Relaxed structures: CoPd

The outermost plane of Pd on both faces of a (10-10) film of CoPd was replaced by Cu, Ir or Pt. The film has 24 atoms in its cell. They relaxed, at the in-plane lattice that an earlier step gave it.

A (10-10) film of CoPd, about 9 Å thick ({211} on the underlying cubic axes), spin-polarized, relaxed in PBEsol:
24
Lattice="2.6337 0 0 0 12.6973 0 0 0 21.3632" pbc="T T F"
Pd 0 2.39 6.474
Co 0 8.093 6.934
Pd 1.317 0.022 7.116
Co 1.317 6.25 7.628
Pd 0 10.401 7.806
Co 0 4.335 8.201
Pd 1.317 2.253 8.787
Co 1.317 8.296 8.889
Pd 0 12.666 9.501
Co 0 6.361 9.638
Pd 1.317 10.398 10.231
Co 1.317 4.383 10.27
Pd 0 2.299 11.132
Co 0 8.314 11.093
Co 1.317 6.337 11.726
Pd 1.317 0.032 11.862
Co 0 4.402 12.474
Pd 0 10.445 12.576
Co 1.317 8.363 13.162
Pd 1.317 2.297 13.557
Co 0 6.447 13.735
Pd 0 12.675 14.247
Co 1.317 4.604 14.429
Pd 1.317 10.307 14.889

A (10-10) film of CoPd, about 9 Å thick ({211} on the underlying cubic axes), with Cu for the outermost Pd, spin-polarized, relaxed in PBEsol:
24
Lattice="2.6337 0 0 0 12.6973 0 0 0 21.4155" pbc="T T F"
Cu 0 2.123 6.603
Co 0 8.092 6.97
Pd 1.317 12.657 7.131
Co 1.317 6.263 7.663
Pd 0 10.373 7.877
Co 0 4.353 8.255
Pd 1.317 2.262 8.737
Co 1.317 8.295 8.936
Pd 0 12.677 9.518
Co 0 6.351 9.667
Co 1.317 4.375 10.292
Pd 1.317 10.411 10.296
Pd 0 2.286 11.12
Co 0 8.322 11.123
Co 1.317 6.347 11.748
Pd 1.317 0.02 11.898
Co 0 4.402 12.48
Pd 0 10.436 12.679
Co 1.317 8.345 13.161
Pd 1.317 2.324 13.539
Co 0 6.435 13.752
Pd 0 0.041 14.284
Co 1.317 4.605 14.446
Cu 1.317 10.574 14.813

A (10-10) film of CoPd, about 9 Å thick ({211} on the underlying cubic axes), with Ir for the outermost Pd, spin-polarized, relaxed in PBEsol:
24
Lattice="2.6337 0 0 0 12.6973 0 0 0 21.4155" pbc="T T F"
Ir 0 2.36 6.631
Co 0 8.086 6.952
Pd 1.317 0.069 7.113
Co 1.317 6.232 7.653
Pd 0 10.413 7.777
Co 0 4.307 8.162
Pd 1.317 2.241 8.894
Co 1.317 8.274 8.906
Pd 0 12.644 9.528
Co 0 6.364 9.668
Pd 1.317 10.384 10.199
Co 1.317 4.395 10.292
Co 0 8.302 11.124
Pd 0 2.313 11.217
Co 1.317 6.334 11.748
Pd 1.317 0.053 11.888
Co 0 4.424 12.509
Pd 0 10.456 12.521
Co 1.317 8.39 13.254
Pd 1.317 2.284 13.639
Co 0 6.465 13.763
Pd 0 12.628 14.302
Co 1.317 4.612 14.464
Ir 1.317 10.338 14.784

A (10-10) film of CoPd, about 9 Å thick ({211} on the underlying cubic axes), with Pt for the outermost Pd, spin-polarized, relaxed in PBEsol:
24
Lattice="2.6337 0 0 0 12.6973 0 0 0 21.4155" pbc="T T F"
Pt 0 2.364 6.54
Co 0 8.092 6.958
Pd 1.317 0.026 7.122
Co 1.317 6.247 7.656
Pd 0 10.403 7.813
Co 0 4.326 8.194
Pd 1.317 2.248 8.856
Co 1.317 8.285 8.914
Pd 0 12.654 9.526
Co 0 6.359 9.665
Pd 1.317 10.391 10.232
Co 1.317 4.389 10.29
Co 0 8.308 11.126
Pd 0 2.307 11.184
Co 1.317 6.338 11.751
Pd 1.317 0.044 11.889
Co 0 4.412 12.501
Pd 0 10.449 12.56
Co 1.317 8.371 13.222
Pd 1.317 2.294 13.602
Co 0 6.45 13.76
Pd 0 12.671 14.294
Co 1.317 4.606 14.458
Pt 1.317 10.333 14.876
